Relaxed structures: Pt2Pd2GeSn

The amount of In in Pt2Pd2GeSn was varied, by putting it in place of one Pd atom in cells of 24 and 12 atoms. In each cell the atoms and the lattice relaxed.

Pt2Pd2GeSn (Pmmm), relaxed in r2SCAN (VASP):
{"group": "Pmmm", "cell": {"a": 3.984, "b": 3.991, "c": 6.766}, "sites": [["Ge", "1h", 0.5, 0.5, 0.5], ["Pd", "2r", 0, 0.5, 0.2733], ["Pt", "2s", 0.5, 0, 0.2743], ["Sn", "1a", 0, 0, 0]]}

Pt2Pd2GeSn (Pmmm), relaxed in LAK (VASP):
{"group": "Pmmm", "cell": {"a": 4.054, "b": 4.083, "c": 6.847}, "sites": [["Ge", "1h", 0.5, 0.5, 0.5], ["Pd", "2s", 0.5, 0, 0.2733], ["Pt", "2r", 0, 0.5, 0.2731], ["Sn", "1a", 0, 0, 0]]}

Pt2Pd2GeSn (Pmmm), relaxed in PBE (CP2K):
{"group": "Pmmm", "cell": {"a": 4.011, "b": 4.034, "c": 6.928}, "sites": [["Ge", "1h", 0.5, 0.5, 0.5], ["Pd", "2r", 0, 0.5, 0.2744], ["Pt", "2s", 0.5, 0, 0.2766], ["Sn", "1a", 0, 0, 0]]}

In substituting for Pd in Pt2Pd2GeSn (Pmmm), 12.5% In, relaxed in r2SCAN (VASP):
24
Lattice="8.2102 0 0 0 -7.6234 0 -4.1051 -3.8117 -7.0051" pbc="T T T"
Pd 0 -9.529 -5.061
Pt -2.072 -7.649 -5.142
Pt 2.072 -7.649 -5.142
Pt -2.072 -3.787 -5.142
Pt 2.072 -3.787 -5.142
In 4.105 -9.529 -4.968
Pd 0 -5.718 -5.027
Pd 4.105 -5.718 -5.04
Ge -2.055 -5.718 -3.51
Ge 2.055 -5.718 -3.51
Ge -1.908 -1.906 -3.407
Ge 1.908 -1.906 -3.407
Pd 0 -5.718 -1.976
Pd 4.105 -5.718 -1.986
Pd 4.105 -1.906 -2.034
Pt 2.069 -7.6 -1.859
Pt 6.141 -7.6 -1.859
Pt 2.069 -3.836 -1.859
Pt 6.141 -3.836 -1.859
Pd 0 -1.906 -1.943
Sn 0 -3.723 -0.076
Sn 0 -0.088 -0.076
Sn 4.105 -7.627 -0.011
Sn 4.105 -3.808 -0.011

In substituting for Pd in Pt2Pd2GeSn (Pmmm), 12.5% In, relaxed in PBEsol (VASP):
24
Lattice="8.2051 0 0 0 -7.4784 0 -4.1025 -3.7392 -7.0043" pbc="T T T"
Pt -2.069 -7.505 -5.17
Pt 2.069 -7.505 -5.17
Pt -2.069 -3.712 -5.17
Pt 2.069 -3.712 -5.17
Pd 0 -9.348 -5.055
Pd 0 -5.609 -5.015
Pd 4.103 -5.609 -5.025
In 4.103 -9.348 -4.926
Ge -2.051 -5.609 -3.515
Ge 2.051 -5.609 -3.515
Ge -1.896 -1.87 -3.408
Ge 1.896 -1.87 -3.408
Pd 0 -5.609 -1.993
Pd 4.103 -5.609 -2.008
Pd 4.103 -1.87 -2.048
Pd 0 -1.87 -1.943
Pt 2.067 -7.453 -1.834
Pt 6.138 -7.453 -1.834
Pt 2.067 -3.765 -1.834
Pt 6.138 -3.765 -1.834
Sn 0 -3.662 -0.069
Sn 0 -0.078 -0.069
Sn 4.103 -7.484 -0.015
Sn 4.103 -3.734 -0.015

In substituting for Pd in Pt2Pd2GeSn (Pmmm), 12.5% In, relaxed in PBE (CP2K):
24
Lattice="8.2753 0 0 0 -7.6896 0 -4.1376 -3.8448 -7.1839" pbc="T T T"
Pt -2.085 -7.717 -5.259
Pt 2.085 -7.717 -5.259
Pt -2.085 -3.817 -5.259
Pt 2.085 -3.817 -5.259
Pd 0 -9.612 -5.191
Pd 4.138 -5.767 -5.164
In 4.138 -9.612 -5.081
Pd 0 -5.767 -5.15
Ge -2.071 -5.767 -3.602
Ge 2.071 -5.767 -3.602
Ge -1.906 -1.922 -3.493
Ge 1.906 -1.922 -3.493
Pd 4.138 -5.767 -2.051
Pd 4.138 -1.922 -2.103
Pd 0 -5.767 -2.037
Pd 0 -1.922 -1.977
Pt 2.087 -7.666 -1.92
Pt 6.188 -7.666 -1.92
Pt 2.087 -3.869 -1.92
Pt 6.188 -3.869 -1.92
Sn 0 -3.766 -0.076
Sn 0 -0.078 -0.076
Sn 4.138 -7.695 -0.015
Sn 4.138 -3.84 -0.015

In substituting for Pd in Pt2Pd2GeSn (Pmmm), 25% In, relaxed in r2SCAN (VASP):
12
Lattice="3.7886 4.1086 0 3.7886 -4.1086 0 -3.7886 0 -7.1275" pbc="T T T"
In 0 -2.054 -5.4
Pd 0 2.054 -5.264
Pt -1.894 0 -5.068
Pt 1.894 0 -5.068
Ge 2.15 -2.054 -3.433
Ge 1.638 2.054 -3.433
Pd 3.789 2.054 -2.166
Pt 1.894 0 -2.038
Pt 5.683 0 -2.038
Pd 3.789 -2.054 -1.518
Sn 3.789 0.276 -0.104
Sn 3.789 3.832 -0.104

In substituting for Pd in Pt2Pd2GeSn (Pmmm), 25% In, relaxed in PBEsol (VASP):
12
Lattice="3.6308 4.1611 0 3.6308 -4.1611 0 -3.6308 0 -7.1571" pbc="T T T"
In 0 -2.081 -5.51
Pd 0 2.081 -5.335
Pt -1.815 0 -5.056
Pt 1.815 0 -5.056
Ge 2.093 -2.081 -3.439
Ge 1.538 2.081 -3.439
Pt 1.815 0 -2.092
Pt 5.446 0 -2.092
Pd 3.631 2.081 -2.133
Pd 3.631 -2.081 -1.426
Sn 3.631 0.293 -0.105
Sn 3.631 3.868 -0.105

In substituting for Pd in Pt2Pd2GeSn (Pmmm), 25% In, relaxed in LAK (VASP) (doubtful: it relaxed to a cell whose proportions differ from the given one's by over 8%):
12
Lattice="4.1228 3.9836 0 4.1228 -3.9836 0 -4.1228 0 -7.1906" pbc="T T T"
In 0 -1.992 -5.26
Pt -2.061 0 -5.178
Pt 2.061 0 -5.178
Pd 0 1.992 -5.23
Ge 2.266 -1.992 -3.491
Ge 1.856 1.992 -3.491
Pd 4.123 1.992 -2.242
Pt 2.061 0 -1.95
Pt 6.184 0 -1.95
Pd 4.123 -1.992 -1.759
Sn 4.123 0.235 -0.111
Sn 4.123 3.749 -0.111

In substituting for Pd in Pt2Pd2GeSn (Pmmm), 25% In, relaxed in PBE (CP2K):
12
Lattice="3.7525 4.1925 0 3.7525 -4.1925 0 -3.7525 0 -7.3208" pbc="T T T"
In 0 -2.096 -5.6
Pd 0 2.096 -5.43
Pt -1.876 0 -5.156
Pt 1.876 0 -5.156
Ge 2.158 -2.096 -3.52
Ge 1.595 2.096 -3.52
Pd 3.753 2.096 -2.23
Pt 1.876 0 -2.128
Pt 5.629 0 -2.128
Pd 3.753 -2.096 -1.508
Sn 3.753 0.3 -0.115
Sn 3.753 3.892 -0.115
